Relaxed structures: Pd2Al3

In Pd2Al3, every Pd atom was replaced by Ni, Cu or Pt. Each began in the structure of Pd2Al3, and the atoms and the lattice relaxed within its symmetry.

Cu2Al3 (P-3m1), held on the lattice of Pd2Al3, relaxed in PBEsol (VASP):
{"group": "P-3m1", "cell": {"a": 4.2, "c": 5.164}, "sites": [["Al", "1a", 0, 0, 0], ["Al", "2d", "1/3", "2/3", 0.3494], ["Cu", "2d", "1/3", "2/3", 0.8399]]}
